V3TiRh2 (P4mm)

This crystal was modelled from Hf3ZrRh2 (P4mm) by replacing Zr by Ti, then replacing Hf by V.

How was it computed?
Our DFT code relaxed the cell in r2SCAN, with our DFT code's soft PAW datasets, plane waves to 500 eV, Gaussian smearing of 0.1 eV. A copy was also relaxed with PBEsol (our DFT code), the machine-learned potential PET-OMat-S and LDA (VASP).

Computing times, on virtual CPUs of a shared AMD EPYC server
Method | k-points | One run
r2SCAN (our DFT code) | 12×12×4 | 52 s on 1 CPU
PBEsol (our DFT code) | 12×12×4 | 36 s on 1 CPU
LDA (VASP) | 12×12×4 | not given
r2SCAN+SOC (our DFT code) | 12×12×4 | 2 min on 2 CPUs
MS-B86bl (VASP) | 12×12×4 | not given
PET-OMat-S | n/a | under 1 s on 1 CPU
One run is the wall time to compute the 6-atom cell from scratch, at fixed geometry with those k-points, plus any analysis of its bands, orbitals and charges, which differs between methods.

The density of states is a broadened average over interpolated bands, and can be 20% or more from the value at the Fermi level itself.

Where are the atoms?
data_V3TiRh2
_symmetry_space_group_name_H-M 'P4mm'
_symmetry_Int_Tables_number 99
_cell_length_a 2.994
_cell_length_b 2.994
_cell_length_c 9.236
_cell_angle_alpha 90
_cell_angle_beta 90
_cell_angle_gamma 90
loop_
_atom_site_label
_atom_site_fract_x
_atom_site_fract_y
_atom_site_fract_z
Ti1 0.5 0.5 0.8191
Rh1 0 0 0.6493
Rh2 0.5 0.5 0.1548
V1 0 0 0.9935
V2 0 0 0.3304
V3 0.5 0.5 0.4729

What does the calculation predict?
Formation energy (eV/atom): r2SCAN gives −0.378, PBEsol gives −0.340, PET-OMat-S gives −0.339, LDA gives −0.338
Volume per atom (Å³): r2SCAN gives 13.80, PBEsol gives 13.54, PET-OMat-S gives 14.06, LDA gives 13.20
Bulk modulus (GPa): PBEsol gives 218, PET-OMat-S gives 187
Density of states at E_F (states/eV per atom): r2SCAN gives 1.20, PBEsol gives 1.23, LDA gives 1.19
Shear modulus (GPa): PBEsol gives 70, PET-OMat-S gives 56
Debye temperature from elasticity (K): PBEsol gives 407, PET-OMat-S gives 368
Highest phonon at Γ (cm⁻¹): r2SCAN gives 329, PBEsol gives 324, PET-OMat-S gives 335

It has no band gap in r2SCAN, and the states at the Fermi level are mainly V d and Rh d.

What is known of its stability?
At 0 K, r2SCAN finds no imaginary vibration at the zone centre.